Orthorhombic Pb2NBr from first principles

Pb2NBr was derived from Pb2NCl (Pma2; itself made from PbO by substitution) by replacing Cl by Br.

How was it computed?
We optimised the atoms and lattice with plane-wave rVV10 in Quantum ESPRESSO, keeping the symmetry. We then ran the hybrid HSE06 (our DFT code) on the result.

Computing times, on virtual CPUs of a shared Intel Xeon (Granite Rapids) server
Method | k-points | One run
rVV10 (Quantum ESPRESSO) | 5×4×4 | 2.4 min on 4 CPUs
HSE06 (our DFT code) | 3×2×2 | not given
One run is the wall time to compute the 8-atom cell from scratch, at fixed geometry with those k-points, plus any analysis of its bands, orbitals and charges, which differs between methods.

A machine-learned potential finds that this structure, once disturbed, distorts and gains at least 80 meV per atom. Spin-orbit coupling is left out of the properties listed below, though the crystal holds Pb. The formation energy's elemental references include the Br2 molecule. In rVV10, the conduction edge lies off the points of symmetry and was only roughly located, which at times puts the electron mass 10% or more off. The geometry comes from the rVV10 functional, which tends to make lattice constants too large, by up to about 3%.

Where are the atoms?
The crystal is orthorhombic (Pma2). Its primitive cell in POSCAR format:
Pb2NBr
1.0
5.7435 0 0
0 6.7887 0
0 0 6.2983
N Br Pb
2 2 4
Direct
0.75 0.6464 0.8335
0.25 0.3536 0.8335
0.25 0.8362 0.2393
0.75 0.1638 0.2393
0.25 0.6761 0.7539
0.75 0.6914 0.1733
0.25 0.3086 0.1733
0.75 0.3239 0.7539

What does the calculation predict?
Property | rVV10 | HSE06
Band gap (eV) | 0.67 | 1.36
Formation energy (eV/atom) | 0.067 | n/a
Volume per atom (Å³) | 30.70 | n/a
Harmonic-mean electron mass (m_e) | 0.737 | n/a

In rVV10 the gap is indirect; the valence edge is mainly N p; the conduction edge is mainly Pb p and N p.

What is known of its stability?
At 0 K, rVV10 in our DFT code finds it unstable, with imaginary vibration at the zone centre (down to 203i cm⁻¹). In rVV10 it is unstable against its elements.